Relaxed structures: CuIn3

Films of CuIn3 with (110) faces were cut to different thicknesses. Each has the bulk's composition, and bare surfaces. The in-plane lattice was held at the bulk's, and all atoms relaxed.

CuIn3 (P21/m), relaxed in r2SCAN+D4:
{"group": "P2_1/m", "cell": {"a": 4.231, "b": 7.856, "c": 5.416, "beta": 109.1}, "sites": [["Cu", "2e", 0.2171, 0.75, 0.4414], ["In", "2e", 0.0396, 0.25, 0.1084], ["In", "4f", 0.3522, 0.0478, 0.7132]]}

The (110) surface of CuIn3 (P21/m), 3.5 Å film, relaxed in r2SCAN:
8
Lattice="5.4427 -0.0021 0 -1.3823 8.8525 0 0 0 15.8254" pbc="T T F"
In 3.501 6.955 6.329
In 2.065 2.585 7.272
In 0.476 5.309 7.714
Cu 3.633 0.405 7.904
Cu 3.187 4.873 7.921
In -0.482 8.824 8.111
In 4.754 2.694 8.553
In 1.937 7.175 9.497

The (110) surface of CuIn3 (P21/m), 3.5 Å film, relaxed in PBEsol:
8
Lattice="5.4454 0.0002 0 -1.3793 8.788 0 0 0 15.8254" pbc="T T F"
In 3.4 6.953 6.353
In 2.064 2.55 7.289
In 0.415 5.337 7.675
Cu 3.688 0.39 7.882
Cu 3.137 4.853 7.943
In -0.415 8.693 8.151
In 4.761 2.693 8.537
In 2.046 7.078 9.472

The (110) surface of CuIn3 (P21/m), 3.5 Å film, relaxed in r2SCAN+D4:
8
Lattice="5.4161 -0.0035 0 -1.3777 8.8165 0 0 0 15.8254" pbc="T T F"
In 3.454 6.94 6.315
In 2.054 2.568 7.259
In 0.467 5.3 7.694
Cu 3.621 0.392 7.9
Cu 3.164 4.863 7.926
In -0.476 8.775 8.131
In 4.731 2.686 8.567
In 1.953 7.132 9.51

The (110) surface of CuIn3 (P21/m), 7.1 Å film, relaxed in r2SCAN:
16
Lattice="5.4427 -0.0021 0 -1.3823 8.8525 0 0 0 19.351" pbc="T T F"
In 3.391 7.071 6.697
In 0.543 5.25 6.914
In 2.043 2.34 7.379
Cu 3.09 4.691 8.014
Cu 3.552 0.226 8.121
In 4.782 2.651 8.535
In -0.508 8.721 8.781
In 2.013 6.736 9.467
In -0.639 5.61 9.884
In 1.882 3.626 10.57
In 3.417 0.841 10.817
Cu 4.647 3.266 11.23
Cu 3.727 7.653 11.337
In 0.714 1.154 11.972
In 0.831 7.096 12.438
In 3.426 5.274 12.654

The (110) surface of CuIn3 (P21/m), 7.1 Å film, relaxed in PBEsol:
16
Lattice="5.4454 0.0002 0 -1.3793 8.788 0 0 0 19.351" pbc="T T F"
In 3.428 7.006 6.733
In 0.565 5.2 6.946
In 2.059 2.276 7.376
Cu 3.085 4.634 8.023
Cu 3.577 0.207 8.141
In 4.801 2.619 8.535
In -0.491 8.641 8.857
In 2.024 6.683 9.479
In -0.644 5.575 9.872
In 1.871 3.617 10.494
In 3.403 0.851 10.816
Cu 4.628 3.263 11.21
Cu 3.74 7.624 11.328
In 0.7 1.194 11.975
In 0.815 7.058 12.405
In 3.397 5.252 12.618

The (110) surface of CuIn3 (P21/m), 7.1 Å film, relaxed in r2SCAN+D4:
16
Lattice="5.4161 -0.0035 0 -1.3777 8.8165 0 0 0 19.351" pbc="T T F"
In 3.437 7.045 6.722
In 0.555 5.182 6.92
In 2.056 2.291 7.263
Cu 3.074 4.652 8.017
Cu 3.55 0.217 8.116
In 4.773 2.633 8.535
In -0.496 8.713 8.876
In 2.005 6.704 9.457
In -0.64 5.592 9.894
In 1.86 3.582 10.475
In 3.385 0.843 10.816
Cu 4.608 3.259 11.235
Cu 3.706 7.64 11.334
In 0.686 1.188 12.088
In 0.809 7.114 12.431
In 3.343 5.247 12.629

The (110) surface of CuIn3 (P21/m), 10.6 Å film, relaxed in r2SCAN:
24
Lattice="5.4427 -0.0021 0 -1.3823 8.8525 0 0 0 22.8767" pbc="T T F"
In 2.762 6.889 6.426
In 0.164 5.397 7.022
In 2.157 2.474 7.222
In -0.436 8.601 7.725
Cu 3.601 0.231 8.019
Cu 3.14 4.731 8.154
In 4.877 2.589 8.467
In 1.997 6.805 9.486
In -0.677 5.667 10.113
In 1.967 3.437 10.345
In 3.443 0.77 10.714
Cu 4.798 3.123 11.143
Cu 3.399 7.435 11.734
In 0.693 0.938 12.163
In 0.787 7.124 12.532
In 3.43 4.893 12.764
In 0.756 3.755 13.39
In 3.319 7.97 14.409
Cu -0.387 5.829 14.722
Cu 0.535 1.477 14.857
In 3.189 1.959 15.152
In 0.596 8.086 15.655
In 2.589 5.164 15.855
In -0.008 3.672 16.451

The (110) surface of CuIn3 (P21/m), 10.6 Å film, relaxed in PBEsol:
24
Lattice="5.4454 0.0002 0 -1.3793 8.788 0 0 0 22.8767" pbc="T T F"
In 2.804 6.802 6.523
In 0.211 5.28 7.077
In 2.159 2.34 7.27
In -0.442 8.438 8.032
Cu 3.601 0.167 8.078
Cu 3.146 4.624 8.157
In 4.886 2.515 8.496
In 2.026 6.69 9.537
In -0.66 5.594 10.121
In 1.941 3.421 10.342
In 3.429 0.752 10.736
Cu 4.755 3.086 11.163
Cu 3.45 7.4 11.714
In 0.71 0.945 12.141
In 0.818 7.064 12.535
In 3.419 4.892 12.756
In 0.733 3.796 13.34
In 3.319 7.971 14.381
Cu -0.387 5.861 14.72
Cu 0.538 1.531 14.799
In 3.201 2.047 14.845
In 0.601 8.145 15.606
In 2.548 5.206 15.799
In -0.044 3.683 16.354

The (110) surface of CuIn3 (P21/m), 10.6 Å film, relaxed in r2SCAN+D4:
24
Lattice="5.4161 -0.0035 0 -1.3777 8.8165 0 0 0 22.8767" pbc="T T F"
In 2.757 6.871 6.424
In 0.175 5.371 7.036
In 2.144 2.459 7.217
In -0.441 8.566 7.769
Cu 3.583 0.23 8.034
Cu 3.115 4.714 8.149
In 4.849 2.581 8.488
In 1.984 6.775 9.489
In -0.676 5.64 10.114
In 1.956 3.427 10.345
In 3.42 0.765 10.723
Cu 4.768 3.107 11.155
Cu 3.385 7.406 11.722
In 0.696 0.935 12.154
In 0.781 7.09 12.532
In 3.413 4.876 12.763
In 0.753 3.742 13.387
In 3.304 7.932 14.389
Cu -0.378 5.803 14.727
Cu 0.532 1.47 14.842
In 3.179 1.95 15.108
In 0.594 8.057 15.66
In 2.562 5.146 15.841
In -0.02 3.646 16.452
